Relaxed structures: Nb2Ta3

In Nb2Ta3, every Nb atom was replaced by Ti or W. Each began in the structure of Nb2Ta3, and the atoms and the lattice relaxed within its symmetry.

Nb2Ta3 (C2/m), relaxed in r2SCAN+SOC (our DFT code):
{"group": "C2/m", "cell": {"a": 13.642, "b": 4.662, "c": 2.867, "beta": 98.31}, "sites": [["Nb", "4i", 0.0998, 0, 0.4047], ["Ta", "2b", 0, 0.5, 0], ["Ta", "4i", 0.2002, 0.5, 0.7759]]}

Nb2Ta3 (C2/m), relaxed in OFR2 (VASP):
{"group": "C2/m", "cell": {"a": 13.558, "b": 4.64, "c": 2.851, "beta": 98.22}, "sites": [["Nb", "4i", 0.0997, 0, 0.4038], ["Ta", "2b", 0, 0.5, 0], ["Ta", "4i", 0.2002, 0.5, 0.7806]]}

Nb2Ta3 (C2/m), relaxed in HISS (our DFT code):
{"group": "C2/m", "cell": {"a": 13.619, "b": 4.66, "c": 2.876, "beta": 98.3}, "sites": [["Nb", "4i", 0.0982, 0, 0.4067], ["Ta", "2b", 0, 0.5, 0], ["Ta", "4i", 0.2007, 0.5, 0.7605]]}

Ti2Ta3 (C2/m), relaxed in PBEsol (our DFT code):
{"group": "C2/m", "cell": {"a": 13.394, "b": 4.595, "c": 2.82, "beta": 97.69}, "sites": [["Ta", "2b", 0, 0.5, 0], ["Ta", "4i", 0.1986, 0.5, 0.8174], ["Ti", "4i", 0.1012, 0, 0.3845]]}

Ti2Ta3 (C2/m), relaxed in r2SCAN+SOC (our DFT code):
{"group": "C2/m", "cell": {"a": 13.477, "b": 4.648, "c": 2.843, "beta": 96.99}, "sites": [["Ta", "2b", 0, 0.5, 0], ["Ta", "4i", 0.2004, 0.5, 0.8245], ["Ti", "4i", 0.1033, 0, 0.4321]]}

Ti2Ta3 (C2/m), relaxed in OFR2 (VASP):
{"group": "C2/m", "cell": {"a": 13.423, "b": 4.617, "c": 2.827, "beta": 95.98}, "sites": [["Ta", "2b", 0, 0.5, 0], ["Ta", "4i", 0.2006, 0.5, 0.8312], ["Ti", "4i", 0.1031, 0, 0.4397]]}

Ti2Ta3 (C2/m), relaxed in HSE06 (our DFT code):
{"group": "C2/m", "cell": {"a": 13.377, "b": 4.698, "c": 2.841, "beta": 95.51}, "sites": [["Ta", "2b", 0, 0.5, 0], ["Ta", "4i", 0.2026, 0.5, 0.8386], ["Ti", "4i", 0.1037, 0, 0.4818]]}

W2Ta3 (C2/m), relaxed in r2SCAN (our DFT code):
{"group": "C2/m", "cell": {"a": 13.362, "b": 4.544, "c": 2.837, "beta": 98.64}, "sites": [["Ta", "2b", 0, 0.5, 0], ["Ta", "4i", 0.1991, 0.5, 0.7819], ["W", "4i", 0.0991, 0, 0.4029]]}

W2Ta3 (C2/m), relaxed in PBEsol (our DFT code):
{"group": "C2/m", "cell": {"a": 13.266, "b": 4.529, "c": 2.813, "beta": 98.52}, "sites": [["Ta", "2b", 0, 0.5, 0], ["Ta", "4i", 0.1992, 0.5, 0.7856], ["W", "4i", 0.0991, 0, 0.4026]]}

W2Ta3 (C2/m), relaxed in r2SCAN+SOC (our DFT code):
{"group": "C2/m", "cell": {"a": 13.364, "b": 4.551, "c": 2.832, "beta": 98.6}, "sites": [["Ta", "2b", 0, 0.5, 0], ["Ta", "4i", 0.1992, 0.5, 0.7816], ["W", "4i", 0.0991, 0, 0.4027]]}

W2Ta3 (C2/m), relaxed in OFR2 (VASP):
{"group": "C2/m", "cell": {"a": 13.299, "b": 4.534, "c": 2.822, "beta": 98.55}, "sites": [["Ta", "2b", 0, 0.5, 0], ["Ta", "4i", 0.1991, 0.5, 0.7835], ["W", "4i", 0.0991, 0, 0.4028]]}

W2Ta3 (C2/m), relaxed in HISS (our DFT code):
{"group": "C2/m", "cell": {"a": 13.356, "b": 4.521, "c": 2.852, "beta": 99.03}, "sites": [["Ta", "2b", 0, 0.5, 0], ["Ta", "4i", 0.199, 0.5, 0.7732], ["W", "4i", 0.0991, 0, 0.4023]]}

W2Ta3 (C2/m), relaxed in HSE06 (our DFT code):
{"group": "C2/m", "cell": {"a": 13.387, "b": 4.537, "c": 2.837, "beta": 98.9}, "sites": [["Ta", "2b", 0, 0.5, 0], ["Ta", "4i", 0.1989, 0.5, 0.7774], ["W", "4i", 0.0992, 0, 0.4026]]}

W2Ta3 (C2/m), held on the lattice of Nb2Ta3, relaxed in r2SCAN (our DFT code):
{"group": "C2/m", "cell": {"a": 13.645, "b": 4.662, "c": 2.868, "beta": 98.31}, "sites": [["Ta", "2b", 0, 0.5, 0], ["Ta", "4i", 0.1991, 0.5, 0.7777], ["W", "4i", 0.0991, 0, 0.403]]}

W2Ta3 (C2/m), held on the lattice of Nb2Ta3, relaxed in PBEsol (our DFT code):
{"group": "C2/m", "cell": {"a": 13.516, "b": 4.634, "c": 2.841, "beta": 98.13}, "sites": [["Ta", "2b", 0, 0.5, 0], ["Ta", "4i", 0.1992, 0.5, 0.7824], ["W", "4i", 0.099, 0, 0.4029]]}

W2Ta3 (C2/m), held on the lattice of Nb2Ta3, relaxed in r2SCAN+SOC (our DFT code):
{"group": "C2/m", "cell": {"a": 13.64, "b": 4.662, "c": 2.867, "beta": 98.31}, "sites": [["Ta", "2b", 0, 0.5, 0], ["Ta", "4i", 0.1992, 0.5, 0.7774], ["W", "4i", 0.099, 0, 0.4028]]}

W2Ta3 (C2/m), held on the lattice of Nb2Ta3, relaxed in OFR2 (VASP):
{"group": "C2/m", "cell": {"a": 13.552, "b": 4.644, "c": 2.85, "beta": 98.19}, "sites": [["Ta", "2b", 0, 0.5, 0], ["Ta", "4i", 0.1992, 0.5, 0.78], ["W", "4i", 0.099, 0, 0.403]]}

W2Ta3 (C2/m), held on the lattice of Nb2Ta3, relaxed in HSE06 (our DFT code):
{"group": "C2/m", "cell": {"a": 13.616, "b": 4.666, "c": 2.865, "beta": 98.09}, "sites": [["Ta", "2b", 0, 0.5, 0], ["Ta", "4i", 0.1991, 0.5, 0.7732], ["W", "4i", 0.0992, 0, 0.4021]]}
